Hexagonal Nd2Ni12As7 from first principles

The starting structure is Materials Project mp-1191002.

Method
VASP relaxed the atoms and the lattice in PBE, with PBE PAW potentials (Ni_pv, As, Nd_3), a 520 eV cutoff, Gaussian smearing of 0.1 eV and 3×3×7 k-points along the computed cell's own vectors. The spins are collinear and spin–orbit coupling is left out, so no moment has an orbital part. An atom's moment is the part within a sphere round it, so the atoms' moments needn't add up to the cell's.

Computing times, on virtual CPUs of a shared server
Method | k-points | Work | Runs | Total CPU time
PBE (VASP) | 3×3×7 | 1 cell of 21 atoms, relaxed | 4 | 4.4 h
A total includes any relaxation, mostly from another method's geometry, and further runs for band edges, spin states, other properties or references, whose cells and meshes can differ.

The 4f electrons of Nd are frozen in the core, as in Nd³⁺, so no computed moment includes theirs. By Hund's rules the free ion has 3.27 μB, from spin and orbit together, and a crystal's field can lower that. The PBE formation energy is against the pure elements, each relaxed by the same method, and has no fitted corrections. In a test on known compounds, such values lay typically 0.05 eV per atom from measured enthalpies, and over 0.18 in one case of ten. It doesn't show whether the crystal is stable against other compounds.

Structure
The crystal is hexagonal (P-6). Its 21-atom cell in extended XYZ format, in Å:
21
Lattice="9.3876 0 0 -4.6938 8.1299 0 0 0 3.895" pbc="T T T"
Ni -2.378 5.04 0
Ni 0.86 7.669 0
Ni 1.518 3.551 0
Ni 2.001 1.059 0
Ni 4.61 5.867 0
Ni 7.47 1.204 0
Ni 3.745 0.393 1.948
Ni 3.161 4.69 1.948
Ni 7.175 3.047 1.948
Ni -3.275 7.233 1.948
Ni 3.208 7.349 1.948
Ni 0.067 1.677 1.948
As -1.461 7.222 0
As 2.291 5.784 0
As -0.831 3.254 0
As 2.365 2.43 1.948
As 5.616 4.867 1.948
As 6.1 0.833 1.948
As 0 0 0
Nd 4.694 2.71 0
Nd 0 5.42 1.948

Spin moments in μB, without the 4f electrons of Nd, in the same order of atoms:
PBE: 0.00 0.00 0.00 0.00 0.00 0.00 0.00 0.00 0.00 0.00 0.00 0.00 0.00 0.00 0.00 0.00 0.00 0.00 0.00 0.00 0.00

Results
Property | Method and value
Net spin moment of the 21-atom cell, without the 4f electrons of Nd | PBE gives 0.00 μB
Formation energy | PBE gives −0.528 eV/atom
Volume | PBE gives 14.16 Å³ per atom

In PBE the state given has no atom with a moment of 0.1 μB or more, and no gap or one of under 0.1 eV. Its spins started with sizes of 1.5 μB on Ni. The crystal was first relaxed from a start with parallel spins, and two other patterns of signs were then tried at that geometry. Both ended with much the same moments as the first. An order that wasn't tried may lie lower. The relaxation kept the symmetry of the atoms and their starting spins. Any distortions of under 0.02 Å were then averaged out.